Relaxed structures from a DFT study of Hf on Be's site in BeO (P63mc)

They can include metastable forms and reference structures, such as a clean host or a free molecule. Learned potentials proposed many of the starting structures, and made any amorphous part.

A periodic cell (Be51HfO52, charge +2), relaxed in r2SCAN:
104
Lattice="6.7271 6.991 0 -2.6908 9.3213 0 4.0363 2.3303 8.741" pbc="T T T"
Be 1.427 4.005 0.017
Be 5.295 6.086 0.017
Be 0.014 6.211 0.001
Be 2.686 6.229 0.003
Be -1.277 8.412 0.015
Be 1.335 8.533 0.001
Be 3.888 8.555 0.015
Be 0.154 10.866 0.017
Be 2.719 10.886 0.008
Be 5.314 11.012 0.016
Be 1.339 13.177 0.005
Be 4.015 13.224 0.007
O 1.346 3.883 1.65
O 0.001 6.215 1.648
O 5.369 6.215 1.65
O -1.344 8.548 1.641
O 1.345 8.543 1.647
O 4.038 8.546 1.643
O 0.002 10.867 1.65
O 5.39 10.883 1.643
O 4.029 3.874 1.658
O 2.693 6.215 1.656
O 2.704 10.877 1.655
O 4.028 13.216 1.654
O 6.726 8.544 1.797
Be 2.697 3.104 2.198
Be 4.017 5.423 2.196
Be 1.344 5.457 2.193
Be 0.015 7.758 2.196
Be 2.676 7.765 2.195
Be 1.368 10.085 2.191
Be 4.039 10.104 2.197
Be 2.691 12.429 2.189
Be 5.382 12.452 2.193
Be 4.035 14.757 2.194
Be 5.309 7.731 2.265
Be -1.278 10.054 2.266
Be 6.725 10.18 2.265
O 1.345 5.442 3.826
O 0.001 7.767 3.833
O 2.689 7.772 3.83
O 1.348 10.095 3.824
O 4.042 10.094 3.829
O 5.384 12.431 3.828
O 4.04 14.762 3.825
O 2.694 3.109 3.859
O 4.035 5.426 3.859
O 5.37 7.761 3.854
O 8.084 7.757 3.855
O 6.725 10.115 3.855
O 2.684 12.431 3.857
Be 4.037 3.881 4.331
Be 2.693 10.855 4.347
Be 4.053 13.213 4.346
Be 1.334 3.905 4.365
Be 2.675 6.23 4.351
Be 5.398 6.213 4.363
Be 1.342 8.544 4.366
Be 4.027 8.546 4.379
Be 6.729 8.548 4.377
Be 0.009 10.856 4.363
Be 5.369 10.886 4.378
Be 6.728 13.209 4.365
Be 5.387 15.521 4.38
O 2.677 6.241 5.995
O 5.406 6.226 5.999
O 4.037 8.54 6.02
O 9.407 8.521 5.999
O 1.335 8.555 6.018
O 6.731 8.55 6.017
O 2.693 10.847 5.993
O 5.372 10.879 6.02
O 8.05 10.89 6
O 4.066 13.208 5.992
O 6.741 13.209 6.017
O 5.379 15.521 6.022
O 4.036 3.883 6.202
Be 4.038 5.569 6.441
Be 9.303 10.034 6.444
Be 2.806 12.361 6.435
Be 8.053 7.739 6.544
Be 2.675 7.802 6.543
Be 5.393 7.789 6.544
Be 1.338 10.093 6.533
Be 4.048 10.078 6.544
Be 6.701 10.099 6.543
Be 5.417 12.427 6.542
Be 8.073 12.442 6.534
Be 4.047 14.752 6.536
Be 6.728 14.758 6.55
O 4.039 5.734 8.127
O 9.156 9.951 8.129
O 2.953 12.278 8.124
O 6.7 5.403 8.211
O 8.032 7.709 8.206
O 2.659 7.831 8.204
O 5.408 7.806 8.203
O 4.059 10.055 8.199
O 6.679 10.099 8.2
O 5.454 12.425 8.205
O 8.115 12.422 8.209
O 6.728 14.76 8.212
O 8.059 17.131 8.211
Hf 4.031 3.887 8.594

A periodic cell (Be51HfO52, atomic moments summing to 1.5 μB), relaxed in r2SCAN:
104
Lattice="6.7271 6.991 0 -2.6908 9.3213 0 4.0363 2.3303 8.741" pbc="T T T"
Be 1.385 3.994 0.009
Be 5.279 6.126 0.01
Be -1.268 8.457 0.004
Be 3.921 8.523 0.005
Be 0.124 10.831 0.007
Be 2.741 10.879 0.004
Be 5.357 11.005 0.008
Be 1.322 13.16 0.005
Be 4.009 13.247 0.004
O 0.002 6.21 1.648
O -1.341 8.537 1.645
O 1.338 8.545 1.648
O 4.028 8.547 1.646
O 0.011 10.867 1.65
O 5.383 10.89 1.647
O 1.353 3.891 1.651
O 4.031 3.871 1.657
O 2.697 6.22 1.653
O 5.367 6.207 1.652
O 2.705 10.879 1.653
O 4.027 13.215 1.653
O 6.725 8.548 1.856
Be 2.69 3.1 2.191
Be 1.348 5.444 2.185
Be 4.028 5.428 2.195
Be 0.003 7.763 2.189
Be 2.685 7.771 2.187
Be 5.372 7.767 2.219
Be -1.341 10.091 2.218
Be 1.355 10.093 2.185
Be 4.046 10.1 2.184
Be 6.727 10.109 2.22
Be 2.69 12.429 2.191
Be 5.383 12.438 2.187
Be 4.033 14.766 2.181
O 2.69 3.104 3.843
O 1.346 5.444 3.822
O 4.033 5.428 3.844
O 0.002 7.764 3.833
O 2.686 7.774 3.828
O 1.35 10.093 3.821
O 4.044 10.094 3.826
O 2.689 12.428 3.842
O 5.386 12.433 3.826
O 4.039 14.762 3.82
O 5.363 7.76 3.859
O 8.086 7.75 3.858
O 6.723 10.12 3.859
Be 2.694 10.86 4.349
Be 4.048 13.212 4.349
Be 1.337 3.896 4.361
Be 4.034 3.879 4.389
Be 2.682 6.224 4.353
Be 5.389 6.214 4.361
Be 1.342 8.547 4.367
Be 4.033 8.542 4.374
Be 6.728 8.547 4.36
Be 0.002 10.859 4.361
Be 5.378 10.882 4.373
Be 6.732 13.206 4.367
Be 5.383 15.526 4.376
O 2.673 6.245 5.984
O 5.41 6.23 5.991
O 4.037 8.537 6.019
O 9.406 8.512 5.99
O 1.334 8.556 6.016
O 6.734 8.553 6.016
O 2.696 10.838 5.981
O 5.368 10.88 6.018
O 8.044 10.892 5.99
O 4.074 13.209 5.979
O 6.744 13.209 6.015
O 5.377 15.516 6.022
O 4.039 3.878 6.065
Be 4.038 5.562 6.51
Be 8.057 7.74 6.55
Be 9.308 10.036 6.507
Be 1.337 10.113 6.545
Be 6.707 10.103 6.549
Be 2.803 12.363 6.496
Be 8.092 12.43 6.546
Be 4.028 14.741 6.547
Be 2.674 7.795 6.551
Be 5.397 7.782 6.55
Be 4.041 10.078 6.552
Be 5.414 12.431 6.55
Be 6.727 14.758 6.552
O 4.039 5.869 8.115
O 9.043 9.88 8.11
O 3.064 12.213 8.1
O 6.696 5.392 8.212
O 8.02 7.673 8.206
O 5.429 7.827 8.202
O 2.636 7.859 8.204
O 4.065 10.028 8.201
O 6.652 10.108 8.201
O 5.489 12.431 8.205
O 8.125 12.422 8.21
O 6.727 14.759 8.21
O 8.053 17.14 8.21
Hf 4.037 3.88 8.433
Be 4.051 8.532 8.734
Be 6.731 8.564 8.736
Be 5.364 10.868 8.734

A periodic cell (Be51HfO52, charge -2), relaxed in r2SCAN:
104
Lattice="6.7271 6.991 0 -2.6908 9.3213 0 4.0363 2.3303 8.741" pbc="T T T"
Be 1.35 3.966 0.01
Be 5.342 10.998 0.003
Be 4.001 13.255 0.006
Be -1.242 8.396 0.083
Be 0.196 10.824 0.091
O 1.342 3.894 1.646
O 4.035 3.887 1.645
O 2.695 6.226 1.639
O 5.383 6.22 1.635
O 4.041 8.556 1.634
O 5.383 10.883 1.646
O 0.013 6.194 1.653
O -1.325 8.482 1.707
O 1.351 8.545 1.654
O 0.059 10.867 1.706
O 2.718 10.886 1.662
O 4.025 13.205 1.669
O 6.775 8.512 1.757
Be 2.688 3.105 2.177
Be 1.354 5.436 2.19
Be 4.037 5.45 2.169
Be 0.024 7.747 2.219
Be 2.702 7.776 2.185
Be 5.409 7.772 2.179
Be -1.323 10.069 2.211
Be 1.382 10.093 2.215
Be 4.056 10.102 2.185
Be 6.737 10.071 2.174
Be 2.679 12.441 2.213
Be 5.387 12.427 2.194
Be 4.037 14.75 2.21
O 2.645 3.095 3.782
O 1.349 5.444 3.819
O 4.031 5.485 3.777
O 8.081 7.749 3.835
O 0.029 7.76 3.839
O 2.695 7.798 3.817
O 5.382 7.772 3.823
O 1.365 10.104 3.834
O 4.052 10.102 3.817
O 6.714 10.098 3.824
O 5.394 12.425 3.822
O 4.04 14.749 3.833
O 2.658 12.446 3.863
Be -0.007 10.868 4.344
Be 1.321 3.889 4.368
Be 3.941 3.939 4.373
Be 2.682 6.245 4.37
Be 5.396 6.216 4.35
Be 4.046 8.544 4.367
Be 6.737 8.538 4.355
Be 1.351 8.57 4.408
Be 2.707 10.883 4.383
Be 5.388 10.874 4.373
Be 4.041 13.202 4.392
Be 6.737 13.215 4.378
Be 5.388 15.525 4.43
O 3.548 4.161 5.839
O 5.377 6.245 5.945
O 2.609 6.35 5.979
O 4.064 8.519 6.01
O 6.731 8.541 6.006
O 9.391 8.548 5.951
O 1.355 8.617 6.032
O 2.789 10.784 5.981
O 5.38 10.857 6.019
O 7.923 10.897 5.981
O 4.146 13.113 5.974
O 6.749 13.232 6.006
O 5.475 15.578 5.986
Be 2.606 3.072 6.443
Be 4.025 5.539 6.48
Be 5.415 7.74 6.534
Be 8.073 7.714 6.513
Be 6.696 10.087 6.548
Be 5.448 12.435 6.548
Be 8.082 12.451 6.509
Be 6.716 14.812 6.53
Be 2.658 7.835 6.555
Be 4.079 10.042 6.551
Be 1.367 10.28 6.578
Be 2.887 12.255 6.7
Be 6.084 4.982 6.753
O 3.98 5.894 8.116
O 9.096 9.964 8.091
Hf 4.193 3.853 8.217
O 8.044 7.709 8.199
O 5.444 7.799 8.199
O 2.63 7.875 8.224
O 4.099 9.981 8.21
O 6.676 10.096 8.209
O 5.539 12.427 8.214
O 8.117 12.442 8.194
O 6.73 14.771 8.214
O 8.068 17.142 8.249
O 6.685 5.369 8.28
O 3.205 12.121 8.356
Be 4.064 8.501 8.732
Be 9.351 8.512 8.727
Be 6.74 8.555 8.723
Be 5.38 10.862 8.735
Be 7.991 10.881 8.723
Be 6.797 13.226 8.736
Be 5.352 15.505 8.702

A periodic cell (Be51HfO52, charge -2, atomic moments summing to 1.4 μB), relaxed in r2SCAN:
104
Lattice="6.7271 6.991 0 -2.6908 9.3213 0 4.0363 2.3303 8.741" pbc="T T T"
Be 4.02 13.26 0.007
Be -1.225 8.353 0.073
Be 0.083 10.909 0.067
O 0.013 6.189 1.65
O 2.694 6.221 1.643
O 5.38 6.221 1.642
O 4.029 8.557 1.639
O 5.372 10.882 1.645
O 1.348 3.885 1.661
O 4.055 3.899 1.664
O -1.328 8.49 1.694
O 1.343 8.551 1.652
O 0.048 10.874 1.707
O 2.711 10.896 1.667
O 4.034 13.216 1.668
O 6.743 8.511 1.759
Be 2.693 3.111 2.178
Be 1.353 5.423 2.173
Be 4.036 5.446 2.182
Be 0.022 7.747 2.206
Be 2.69 7.775 2.171
Be 5.393 7.775 2.182
Be -1.328 10.089 2.203
Be 1.368 10.104 2.201
Be 4.043 10.106 2.187
Be 6.737 10.071 2.167
Be 2.685 12.447 2.218
Be 5.391 12.426 2.188
Be 4.038 14.762 2.209
O 2.653 3.107 3.807
O 1.343 5.446 3.813
O 4.024 5.469 3.807
O 0.028 7.764 3.828
O 2.691 7.794 3.809
O 5.371 7.773 3.828
O 8.08 7.763 3.838
O 1.361 10.11 3.84
O 4.04 10.105 3.829
O 6.702 10.1 3.827
O 5.394 12.427 3.817
O 4.04 14.759 3.833
O 2.666 12.453 3.874
Be 1.306 3.894 4.347
Be 3.954 3.923 4.404
Be 2.673 6.245 4.351
Be 5.394 6.218 4.357
Be 4.04 8.543 4.369
Be 6.729 8.54 4.357
Be 1.351 8.567 4.385
Be -0.007 10.878 4.354
Be 2.697 10.894 4.392
Be 5.377 10.879 4.376
Be 4.054 13.215 4.384
Be 6.735 13.219 4.369
Be 5.394 15.537 4.42
O 3.623 4.063 5.931
O 5.366 6.239 5.949
O 2.61 6.324 5.959
O 4.052 8.525 6.009
O 6.728 8.542 6.011
O 1.366 8.608 6.018
O 9.409 8.566 5.977
O 2.739 10.84 6.01
O 5.365 10.864 6.024
O 7.922 10.905 5.974
O 4.173 13.141 5.964
O 6.756 13.239 6.001
O 5.502 15.6 5.968
Be 3.999 5.552 6.469
Be 8.075 7.719 6.528
Be 9.235 10.089 6.457
Be 1.351 10.178 6.549
Be 8.067 12.46 6.521
Be 6.714 14.81 6.533
Be 5.413 7.729 6.554
Be 2.668 7.818 6.554
Be 4.058 10.048 6.564
Be 6.675 10.085 6.555
Be 5.463 12.448 6.563
Be 3.003 12.321 6.703
Be 6.152 5.035 6.805
O 3.888 5.845 8.08
O 9.091 9.978 8.097
Hf 4.233 3.845 8.241
O 6.885 5.462 8.222
O 5.438 7.731 8.199
O 8.069 7.74 8.202
O 2.632 7.865 8.216
O 4.109 9.937 8.208
O 6.66 10.088 8.207
O 5.522 12.441 8.208
O 8.075 12.443 8.192
O 6.777 14.788 8.21
O 8.07 17.156 8.224
O 3.228 12.041 8.299
Be 5.407 6.097 8.734
Be 4.086 8.454 8.728
Be 6.723 8.525 8.719
Be 9.344 8.535 8.73
Be 5.365 10.877 8.729
Be 7.98 10.879 8.725
Be 6.766 13.238 8.737
Be 9.335 13.315 8.739
Be 5.429 15.548 8.716

A periodic cell (Be51HfO52, charge -4), relaxed in r2SCAN:
104
Lattice="6.7271 6.991 0 -2.6908 9.3213 0 4.0363 2.3303 8.741" pbc="T T T"
Be 1.378 4.008 0.094
Be 5.289 6.128 0.094
Be -1.271 8.443 0.115
Be 3.907 8.529 0.113
Be 0.127 10.819 0.099
Be 5.346 11.01 0.116
O 4.04 3.88 1.634
O 2.686 6.253 1.62
O 2.692 10.854 1.622
O 4.052 13.211 1.62
O 1.384 3.937 1.726
O 0.006 6.197 1.656
O 5.401 6.17 1.728
O 1.32 8.543 1.656
O 0.055 10.876 1.73
O -1.344 8.472 1.759
O 3.979 8.579 1.761
O 6.73 8.553 1.833
O 5.325 10.91 1.764
Be 4.025 5.474 2.132
Be 2.734 12.401 2.092
Be 2.672 3.092 2.156
Be 1.355 5.464 2.219
Be 0.003 7.746 2.242
Be 2.663 7.784 2.226
Be 5.372 7.768 2.219
Be -1.337 10.077 2.222
Be 1.362 10.089 2.219
Be 4.012 10.114 2.245
Be 6.721 10.121 2.218
Be 5.377 12.446 2.226
Be 4.037 14.727 2.242
O 2.625 3.073 3.717
O 4.016 5.512 3.692
O 2.759 12.377 3.667
O 1.345 5.46 3.833
O 0.011 7.76 3.838
O 2.685 7.777 3.836
O 8.07 7.754 3.849
O 1.356 10.088 3.835
O 5.39 12.435 3.837
Be 4.041 3.88 3.945
O 5.369 7.775 3.859
O 4.041 10.09 3.865
O 6.708 10.119 3.859
O 4.032 14.741 3.855
Be 1.338 3.901 4.37
Be 2.683 6.223 4.377
Be 5.383 6.212 4.372
Be 4.026 8.538 4.404
Be 6.732 8.546 4.382
Be -0.002 10.864 4.372
Be 2.688 10.865 4.375
Be 5.378 10.89 4.404
Be 4.037 13.198 4.377
Be 1.339 8.538 4.458
Be 6.729 13.218 4.458
Be 5.389 15.528 4.457
O 4.064 3.883 5.383
O 2.747 6.22 5.955
O 5.379 6.249 5.955
O 1.368 8.411 5.997
O 4.044 8.54 6.03
O 6.728 8.561 6.021
O 9.391 8.591 5.952
O 2.723 10.86 5.956
O 5.369 10.868 6.029
O 8.046 10.86 5.951
O 4.012 13.15 5.958
O 6.6 13.252 5.996
O 5.486 15.618 5.998
Be 2.953 3.25 6.344
Be 4.038 5.148 6.35
Be 2.45 12.575 6.361
Be 2.657 7.734 6.528
Be 5.395 7.738 6.534
Be 8.119 7.757 6.517
Be 3.999 10.102 6.545
Be 6.751 10.13 6.536
Be 5.371 12.47 6.525
Be 6.728 14.757 6.487
Be 6.057 5.048 6.804
Be 1.345 10.876 6.802
Be 8.753 12.039 6.803
O 8.035 7.689 8.213
O 2.638 7.838 8.214
O 5.439 7.821 8.2
O 4.047 10.014 8.217
O 6.646 10.133 8.207
O 5.466 12.432 8.21
O 6.727 14.753 8.216
Hf 4.028 3.88 8.328
O 6.678 5.386 8.298
O 8.142 12.41 8.297
O 8.055 17.155 8.29
O 4.029 5.866 8.536
O 9.033 9.891 8.534
O 3.051 12.203 8.531
Be 4.047 8.504 8.719
Be 6.744 8.585 8.7
Be 5.336 10.879 8.719
Be 6.781 13.193 8.675
Be 5.355 15.487 8.668
Be 8.049 15.586 8.675

A periodic cell (Be51HfO52, charge -3, atomic moments summing to 0.7 μB), relaxed in r2SCAN:
104
Lattice="6.7271 6.991 0 -2.6908 9.3213 0 4.0363 2.3303 8.741" pbc="T T T"
Be 0.121 10.843 0.05
Be 1.399 3.992 0.05
Be 5.276 6.102 0.107
Be -1.271 8.467 0.09
Be 3.877 8.529 0.128
Be 5.372 11 0.087
O 4.036 3.874 1.638
O 2.681 6.245 1.628
O 2.695 10.855 1.625
O 4.051 13.209 1.625
O 1.373 3.915 1.697
O 0.002 6.202 1.661
O 5.391 6.159 1.738
O -1.347 8.505 1.73
O 1.315 8.544 1.659
O 0.029 10.872 1.696
O 5.354 10.9 1.73
O 6.717 8.545 1.842
O 3.97 8.575 1.771
Be 4.014 5.466 2.148
Be 2.731 12.399 2.104
Be 2.672 3.088 2.162
Be 1.348 5.452 2.209
Be -0.003 7.754 2.231
Be 2.653 7.78 2.233
Be 5.357 7.759 2.236
Be -1.348 10.086 2.229
Be 1.353 10.093 2.206
Be 4.021 10.111 2.238
Be 6.722 10.11 2.229
Be 5.378 12.441 2.219
Be 4.034 14.73 2.23
O 2.649 3.081 3.741
O 4.003 5.507 3.712
O 2.755 12.377 3.683
O 1.334 5.451 3.831
O -0.013 7.766 3.843
O 2.666 7.773 3.846
O 1.349 10.087 3.829
O 5.379 12.429 3.84
O 8.065 7.741 3.862
O 5.357 7.762 3.881
O 4.036 10.089 3.863
O 6.709 10.113 3.864
O 4.022 14.738 3.857
Be 4.057 3.887 4.004
Be 1.335 3.896 4.373
Be 2.667 6.219 4.379
Be 5.356 6.202 4.38
Be 4.012 8.538 4.404
Be 6.72 8.544 4.386
Be -0.004 10.857 4.37
Be 2.682 10.862 4.368
Be 5.372 10.883 4.401
Be 4.024 13.184 4.38
Be 5.372 15.517 4.414
Be 1.328 8.54 4.452
Be 6.72 13.208 4.452
O 4.151 3.934 5.452
O 9.368 8.537 5.948
O 2.737 6.221 5.968
O 5.388 6.221 6.005
O 1.329 8.42 6.002
O 4.026 8.537 6.034
O 6.715 8.55 6.029
O 8.045 10.844 5.951
O 2.719 10.874 5.964
O 5.361 10.868 6.029
O 4.015 13.193 6
O 6.6 13.243 6
O 5.346 15.537 6.037
Be 2.975 3.266 6.337
Be 4.018 5.239 6.399
Be 2.517 12.499 6.404
Be 2.639 7.747 6.535
Be 8.089 7.769 6.54
Be 6.743 10.125 6.544
Be 5.381 12.445 6.541
Be 6.742 14.722 6.52
Be 5.37 7.752 6.552
Be 3.999 10.099 6.551
Be 3.985 14.718 6.556
Be 1.309 10.846 6.8
Be 8.723 12.023 6.806
O 6.714 5.403 8.239
O 8.027 7.674 8.213
O 2.646 7.834 8.215
O 5.429 7.828 8.207
O 4.039 10.029 8.218
O 6.633 10.13 8.209
O 5.471 12.429 8.215
O 6.733 14.753 8.218
O 8.145 12.402 8.3
O 8.05 17.156 8.293
Hf 3.954 3.845 8.364
O 4.061 5.847 8.402
O 3.05 12.233 8.392
O 8.98 9.86 8.561
Be 4.043 8.52 8.73
Be 6.736 8.585 8.713
Be 5.334 10.88 8.727
Be 6.786 13.19 8.693
Be 5.368 15.486 8.714
Be 8.06 15.583 8.69

A periodic cell (Be51HfO52, charge -1, atomic moments summing to 0.7 μB), relaxed in r2SCAN:
104
Lattice="6.7271 6.991 0 -2.6908 9.3213 0 4.0363 2.3303 8.741" pbc="T T T"
Be 1.366 3.975 0.023
Be 2.761 10.895 0.002
Be 5.337 10.994 0.009
Be 4.005 13.249 0.005
Be -1.236 8.383 0.079
Be 0.2 10.823 0.096
O 2.697 6.224 1.639
O 5.383 6.221 1.632
O 4.047 8.555 1.629
O 5.381 10.885 1.647
O 1.346 3.896 1.652
O 4.036 3.886 1.654
O 0.012 6.198 1.65
O -1.327 8.493 1.696
O 1.352 8.547 1.653
O 6.782 8.532 1.72
O 0.054 10.865 1.704
O 2.718 10.886 1.664
O 4.027 13.212 1.663
Be 2.693 3.106 2.188
Be 1.354 5.443 2.188
Be 4.036 5.444 2.178
Be 0.023 7.75 2.215
Be 2.702 7.775 2.179
Be 5.408 7.777 2.172
Be -1.319 10.074 2.214
Be 1.383 10.094 2.217
Be 4.051 10.105 2.19
Be 6.734 10.087 2.182
Be 2.682 12.442 2.212
Be 5.387 12.433 2.19
Be 4.038 14.756 2.206
O 2.648 3.101 3.804
O 1.347 5.447 3.817
O 4.027 5.464 3.804
O 0.024 7.764 3.837
O 2.696 7.793 3.814
O 5.38 7.775 3.816
O 8.078 7.755 3.838
O 1.363 10.106 3.844
O 4.038 10.108 3.83
O 6.705 10.1 3.821
O 5.394 12.428 3.819
O 4.036 14.754 3.832
O 2.664 12.452 3.869
Be 1.306 3.895 4.346
Be 5.395 6.22 4.345
Be 3.954 3.916 4.393
Be 2.68 6.245 4.352
Be 4.042 8.549 4.363
Be 6.733 8.54 4.353
Be 1.35 8.561 4.387
Be -0.007 10.866 4.351
Be 2.695 10.897 4.393
Be 5.377 10.879 4.371
Be 4.052 13.21 4.376
Be 6.736 13.218 4.371
Be 5.384 15.527 4.425
O 3.614 4.051 5.927
O 5.365 6.244 5.952
O 2.63 6.317 5.974
O 4.049 8.535 6.009
O 6.725 8.543 6.004
O 9.4 8.545 5.972
O 1.356 8.599 6.023
O 2.729 10.855 6.021
O 5.365 10.864 6.021
O 7.92 10.902 5.97
O 4.172 13.139 5.974
O 6.759 13.231 6.006
O 5.461 15.572 5.991
Be 9.223 10.068 6.423
Be 4.007 5.545 6.452
Be 8.062 7.709 6.522
Be 5.406 7.754 6.534
Be 6.676 10.085 6.546
Be 1.346 10.166 6.547
Be 5.47 12.433 6.55
Be 8.077 12.454 6.515
Be 6.705 14.799 6.532
Be 2.667 7.82 6.55
Be 4.053 10.062 6.558
Be 6.158 5.045 6.749
Be 2.981 12.339 6.692
O 3.991 5.848 8.128
O 9.121 9.956 8.069
Hf 4.188 3.86 8.236
O 8.041 7.703 8.201
O 5.435 7.793 8.196
O 2.638 7.86 8.215
O 4.1 9.983 8.209
O 6.683 10.093 8.204
O 5.538 12.426 8.213
O 8.122 12.435 8.191
O 6.732 14.77 8.211
O 8.07 17.149 8.222
O 6.688 5.373 8.286
O 3.195 12.116 8.329
Be 4.064 8.503 8.736
Be 9.343 8.496 8.726
Be 6.738 8.551 8.725
Be 5.388 10.859 8.739
Be 7.995 10.875 8.722
Be 5.36 15.503 8.719

A periodic cell (Be51HfO52, charge +1, atomic moments summing to 0.8 μB), relaxed in r2SCAN:
104
Lattice="6.7271 6.991 0 -2.6908 9.3213 0 4.0363 2.3303 8.741" pbc="T T T"
Be 1.4 3.981 0.013
Be 5.276 6.094 0.02
Be 2.681 6.226 0
Be -1.271 8.46 0.016
Be 1.325 8.542 -0.001
Be 3.882 8.545 0.015
Be 0.143 10.863 0.018
Be 2.737 10.888 0.008
Be 5.361 10.989 0.013
Be 1.333 13.167 0.008
Be 4.021 13.234 0.009
O 0.004 6.214 1.647
O -1.338 8.542 1.647
O 1.342 8.547 1.648
O 4.028 8.547 1.646
O 5.389 10.887 1.646
O 1.351 3.885 1.654
O 4.033 3.874 1.662
O 2.694 6.217 1.655
O 5.366 6.21 1.655
O 0.01 10.871 1.656
O 2.707 10.879 1.656
O 4.031 13.217 1.655
O 6.724 8.534 1.839
Be 2.693 3.104 2.197
Be 1.344 5.447 2.19
Be 4.021 5.426 2.2
Be 0.01 7.762 2.195
Be 2.679 7.767 2.194
Be -1.32 10.074 2.238
Be 1.361 10.091 2.191
Be 4.047 10.104 2.191
Be 6.724 10.123 2.228
Be 2.693 12.431 2.193
Be 5.387 12.442 2.189
Be 4.039 14.763 2.189
Be 5.345 7.75 2.251
O 1.345 5.443 3.827
O 0.003 7.768 3.836
O 2.69 7.774 3.833
O 1.351 10.095 3.828
O 4.044 10.095 3.83
O 5.387 12.432 3.827
O 4.039 14.765 3.824
O 2.695 3.108 3.86
O 4.036 5.428 3.859
O 5.367 7.763 3.86
O 8.083 7.755 3.858
O 6.723 10.113 3.855
O 2.688 12.434 3.856
Be 4.056 13.215 4.349
Be 1.329 3.9 4.356
Be 4.037 3.882 4.368
Be 2.678 6.227 4.354
Be 5.395 6.217 4.366
Be 1.343 8.545 4.369
Be 4.031 8.546 4.38
Be 6.729 8.548 4.373
Be 0.005 10.854 4.358
Be 2.696 10.859 4.35
Be 5.376 10.884 4.373
Be 6.731 13.21 4.366
Be 5.386 15.526 4.377
O 2.676 6.242 5.994
O 5.413 6.229 5.996
O 4.038 8.54 6.023
O 9.406 8.512 5.993
O 1.338 8.559 6.021
O 6.732 8.554 6.022
O 2.694 10.847 5.992
O 5.369 10.883 6.019
O 8.038 10.895 5.991
O 4.072 13.214 5.985
O 6.743 13.21 6.018
O 5.383 15.522 6.021
O 4.033 3.884 6.154
Be 9.285 10.024 6.449
Be 4.04 5.577 6.488
Be 8.052 7.738 6.547
Be 1.34 10.105 6.544
Be 6.696 10.102 6.548
Be 2.815 12.358 6.475
Be 5.415 12.433 6.549
Be 8.08 12.44 6.54
Be 4.047 14.753 6.543
Be 2.677 7.798 6.551
Be 5.395 7.786 6.552
Be 4.045 10.08 6.55
Be 6.731 14.76 6.551
O 4.06 5.777 8.116
O 9.058 9.908 8.11
O 3.025 12.281 8.114
O 6.714 5.406 8.208
O 8.021 7.688 8.207
O 2.655 7.837 8.205
O 5.411 7.811 8.205
O 4.055 10.053 8.2
O 6.652 10.102 8.203
O 5.478 12.433 8.207
O 8.125 12.416 8.207
O 6.735 14.765 8.21
O 8.054 17.152 8.214
Hf 3.991 3.831 8.512
Be 4.049 8.541 8.74

A periodic cell (Be51HfO52, charge -2), relaxed in r2SCAN:
104
Lattice="6.7271 6.991 0 -2.6908 9.3213 0 4.0363 2.3303 8.741" pbc="T T T"
Be 5.3 6.139 0.031
Be 0.003 6.192 0.014
Be -1.311 8.495 0.004
Be 3.936 8.518 0.046
Be 1.318 8.551 -0.001
Be 0.066 10.849 0.009
Be 1.335 13.173 0.024
Be 1.418 4.022 0.125
Be 5.272 11.056 0.203
O -0.028 3.571 0.323
O 4.027 13.27 1.65
O 4.078 3.892 1.673
O 0.001 6.222 1.674
O 5.373 6.233 1.67
O 2.712 6.272 1.659
O -1.343 8.565 1.651
O 1.327 8.563 1.658
O 4.019 8.573 1.681
O -0.009 10.883 1.66
O 2.641 10.886 1.665
O 1.538 4.001 1.806
O 6.731 8.574 1.81
O 5.175 11.01 1.849
Be 6.726 10.209 2.013
Be 2.738 3.123 2.241
Be 4.038 5.451 2.199
Be -0.006 7.784 2.205
Be 2.687 7.802 2.199
Be 5.395 7.817 2.2
Be -1.368 10.136 2.218
Be 1.321 10.113 2.198
Be 2.715 12.439 2.181
Be 4.032 14.801 2.183
Be 1.382 5.495 2.253
Be 3.97 10.126 2.257
Be 5.351 12.502 2.268
O 4.041 5.436 3.828
O -0.003 7.808 3.84
O 2.686 7.809 3.825
O 5.362 7.801 3.837
O 1.34 10.111 3.84
O 6.722 10.156 3.848
O 2.739 12.421 3.801
O 4.046 14.787 3.815
O 2.705 3.096 3.854
O 1.347 5.497 3.864
O 8.077 7.779 3.865
O 4.017 10.094 3.883
O 5.393 12.485 3.876
Be 4.065 3.838 4.339
Be 5.396 6.254 4.334
Be 6.726 8.604 4.346
Be 1.328 3.929 4.367
Be 2.682 6.253 4.364
Be 1.337 8.562 4.385
Be 4.032 8.556 4.395
Be -0.006 10.882 4.4
Be 2.693 10.87 4.377
Be 5.391 10.906 4.366
Be 4.059 13.24 4.37
Be 5.374 15.557 4.408
Be 6.739 13.245 4.458
O 4.134 3.684 5.894
O 2.739 6.316 5.925
O 5.436 6.285 5.918
O 9.403 8.509 6.018
O 1.336 8.564 6.024
O 4.047 8.557 6.036
O 6.73 8.585 6.023
O 2.715 10.816 6
O 5.372 10.899 6.029
O 8.051 10.895 5.987
O 4.063 13.223 5.986
O 6.65 13.293 6.015
O 5.349 15.552 6.045
Be 4.115 5.402 6.423
Be 5.394 7.778 6.537
Be 1.333 10.107 6.544
Be 6.728 10.147 6.542
Be 9.336 10.128 6.538
Be 2.804 12.381 6.457
Be 5.441 12.471 6.538
Be 2.683 7.773 6.55
Be 8.052 7.763 6.561
Be 4.054 10.088 6.558
Be 3.946 14.748 6.588
Be 6.709 14.745 6.553
Be 8.779 12.169 6.835
O 2.943 12.258 8.092
O 8.016 7.689 8.229
O 2.642 7.835 8.214
O 5.41 7.813 8.2
O 9.066 9.857 8.162
O 4.046 10.051 8.22
O 6.653 10.122 8.214
O 5.433 12.434 8.215
O 6.726 14.768 8.229
O 8.052 17.122 8.208
Hf 3.993 4.113 8.265
O 6.712 5.417 8.265
O 8.108 12.438 8.326
Be 6.724 8.573 8.739
Be 6.742 13.206 8.735
Be 8.048 15.581 8.74
